Crystal record: Na6CS (Pmmm)

The starting structure is that of Li3N (P6/mmm), with Li replaced by Na and N replaced by equal parts of C and S in one ordered arrangement.

We optimised the atoms and lattice with plane-wave PBEsol in GPAW, keeping the symmetry. For comparison we relaxed it with the machine-learned potential PET-MAD-S 1.6.

Computing times, on virtual CPUs of a shared server
Method | k-points | One run
PBEsol (GPAW) | 8×8×5 | 2.9 min on 4 CPUs
PET-MAD-S 1.6 | n/a | under 1 s on 1 CPU
One run is the wall time to compute the 8-atom cell from scratch, at fixed geometry with those k-points, plus any analysis of its bands, orbitals and charges, which differs between methods.

A machine-learned potential finds that this structure, once disturbed, distorts and gains at least 24 meV per atom. The density of states is a broadened average over interpolated bands, and can be 20% or more from the value at the Fermi level itself. The formation energy's elemental references include diamond-cubic C and the S8 molecule. The k-mesh alone can make changes of about 3% in the density of states, so its trend here is hardly resolved.

The crystal is orthorhombic (Pmmm). Its primitive cell in POSCAR format:
Na6CS
1.0
4.8389 0 0
0 5.2037 0
0 0 8.3467
C Na S
1 6 1
Direct
0.5 0 0.5
0 0.5 0
0.5 0 0.1893
0 0 0.3487
0.5 0.5 0.5
0 0 0.6513
0.5 0 0.8107
0 0 0

Method | Formation energy (eV/atom) | Volume per atom (Å³) | Density of states at E_F (states/eV per atom)
PBEsol | 0.149 | 26.27 | 0.30
PET-MAD-S 1.6 | 0.040 | 26.23 | n/a

It has no band gap in PBEsol, and the states at the Fermi level are mainly C p.

At 0 K, PET-MAD-S 1.6 finds it unstable, with imaginary vibration at the zone centre (down to 72i cm⁻¹). In PBEsol it is unstable against its elements.